Relaxed structures: NbMo2CrN2

In NbMo2CrN2, a fraction x of the Mo atoms was replaced by W. Every composition used one cell of 12 atoms with 4 of these sites, and the atoms and the lattice relaxed.

NbMo2CrN2 (P4mm), spin-polarized, relaxed in r2SCAN (VASP) (doubtful):
{"group": "P4mm", "cell": {"a": 3.071, "c": 7.622}, "sites": [["Cr", "1a", 0, 0, 0.6531], ["Mo", "1a", 0, 0, 0.091], ["Mo", "1b", 0.5, 0.5, 0.8998], ["N", "1a", 0, 0, 0.3763], ["N", "1b", 0.5, 0.5, 0.633], ["Nb", "1b", 0.5, 0.5, 0.3468]]}

Nb2Mo3WCr2N4 (I4mm), spin-polarized, relaxed in r2SCAN (VASP) (doubtful):
{"group": "I4mm", "cell": {"a": 4.346, "c": 15.233}, "sites": [["Cr", "4b", 0, 0.5, 0.3273], ["Mo", "2a", 0, 0, 0.9493], ["Mo", "4b", 0, 0.5, 0.0457], ["N", "2a", 0, 0, 0.3165], ["N", "2a", 0, 0, 0.8159], ["N", "4b", 0, 0.5, 0.1884], ["Nb", "2a", 0, 0, 0.1732], ["Nb", "2a", 0, 0, 0.673], ["W", "2a", 0, 0, 0.4493]]}

NbMoWCrN2 (P4mm), spin-polarized, relaxed in PBEsol (VASP):
{"group": "P4mm", "cell": {"a": 3.037, "c": 7.576}, "sites": [["Cr", "1b", 0.5, 0.5, 0.6556], ["Mo", "1b", 0.5, 0.5, 0.0947], ["N", "1a", 0, 0, 0.6306], ["N", "1b", 0.5, 0.5, 0.3791], ["Nb", "1a", 0, 0, 0.3469], ["W", "1a", 0, 0, 0.8932]]}

NbMoWCrN2 (P4mm), spin-polarized, relaxed in r2SCAN (VASP):
{"group": "P4mm", "cell": {"a": 3.075, "c": 7.61}, "sites": [["Cr", "1b", 0.5, 0.5, 0.6562], ["Mo", "1b", 0.5, 0.5, 0.0917], ["N", "1a", 0, 0, 0.6318], ["N", "1b", 0.5, 0.5, 0.3774], ["Nb", "1a", 0, 0, 0.3453], ["W", "1a", 0, 0, 0.8975]]}

Nb2MoW3Cr2N4 (I4mm), spin-polarized, relaxed in r2SCAN (VASP):
{"group": "I4mm", "cell": {"a": 4.351, "c": 15.239}, "sites": [["Cr", "2a", 0, 0, 0.3286], ["Cr", "2a", 0, 0, 0.8279], ["Mo", "2a", 0, 0, 0.5462], ["N", "2a", 0, 0, 0.189], ["N", "2a", 0, 0, 0.6889], ["N", "4b", 0, 0.5, 0.3157], ["Nb", "4b", 0, 0.5, 0.1725], ["W", "2a", 0, 0, 0.0463], ["W", "4b", 0, 0.5, 0.4484]]}

NbW2CrN2 (P4mm), spin-polarized, relaxed in PBEsol (VASP):
{"group": "P4mm", "cell": {"a": 3.036, "c": 7.615}, "sites": [["Cr", "1b", 0.5, 0.5, 0.6556], ["N", "1a", 0, 0, 0.6296], ["N", "1b", 0.5, 0.5, 0.3803], ["Nb", "1a", 0, 0, 0.3471], ["W", "1a", 0, 0, 0.8909], ["W", "1b", 0.5, 0.5, 0.0965]]}

NbW2CrN2 (P4mm), spin-polarized, relaxed in r2SCAN (VASP):
{"group": "P4mm", "cell": {"a": 3.077, "c": 7.63}, "sites": [["Cr", "1a", 0, 0, 0.6566], ["N", "1a", 0, 0, 0.3783], ["N", "1b", 0.5, 0.5, 0.631], ["Nb", "1b", 0.5, 0.5, 0.3448], ["W", "1a", 0, 0, 0.0933], ["W", "1b", 0.5, 0.5, 0.8961]]}
